HfPd2Cu (I4/mmm)

The starting structure is a calculated one from the Open Quantum Materials Database.

Method
The geometry is from r2SCAN (our DFT code, 500 eV cutoff) under symmetry constraints. Single-point runs followed with the hybrid HSE06 (our DFT code) and the hybrid HISS+SOC (our DFT code). Values from PBEsol (our DFT code) follow a separate relaxation.

Computing times, on virtual CPUs of a shared AMD EPYC server
Method | k-points | One run
r2SCAN (our DFT code) | 12×12×12 | 46 s on 1 CPU
r2SCAN (VASP) | 12×12×12 | not given
PBEsol (our DFT code) | 12×12×12 | 30 s on 1 CPU
r2SCAN+SOC (our DFT code) | 12×12×12 | 73 s on 2 CPUs
HSE06 (our DFT code) | 11×11×11 | 53 s on 8 CPUs
HISS+SOC (our DFT code) | 11×11×11 | 3 min on 16 CPUs
One run is the wall time to compute the 4-atom cell from scratch, at fixed geometry with those k-points, plus any analysis of its bands, orbitals and charges, which differs between methods.

The Fermi velocity is from interpolated bands, which at times puts it 10 to 20% too low. HSE06 tends to make a metal's bands too wide and its moments too large, so a GGA is often nearer to measurement. HISS+SOC tends to make a metal's bands too wide and its moments too large, so a GGA is often nearer to measurement. HISS is a doubly range-separated hybrid on PBE, with exact exchange only at middle range. The density of states is a broadened average over interpolated bands, and can be 20% or more from the value at the Fermi level itself.

Structure
The crystal is tetragonal, I4/mmm (No. 139), with a = 3.959 Å, c = 7.784 Å. Its sites are Cu 2b (0, 0, 1/2); Pd 4d (0, 1/2, 1/4); Hf 2a (0, 0, 0).

Properties
Property | Method and value
Formation energy (eV/atom) | r2SCAN gives −0.647, PBEsol gives −0.654
Volume per atom (Å³) | r2SCAN gives 15.25, PBEsol gives 14.98
Bulk modulus (GPa) | PBEsol gives 187
Density of states at E_F (states/eV per atom) | r2SCAN gives 0.36, HSE06 gives 0.31, PBEsol gives 0.37, HISS+SOC gives 0.30
Shear modulus (GPa) | PBEsol gives 73
Debye temperature from elasticity (K) | PBEsol gives 325
Highest phonon at Γ (cm⁻¹) | PBEsol gives 202
Mean Fermi velocity (10⁵ m/s) | r2SCAN gives 5.6, HSE06 gives 6.5, PBEsol gives 5.5, HISS+SOC gives 6.6

It has no band gap in r2SCAN. It has none in HSE06 or HISS+SOC either. The machine-learned potential SevenNet-0 disagrees on the shear modulus, giving 29 GPa.

Stability
At 0 K, PBEsol finds no imaginary vibration at the zone centre.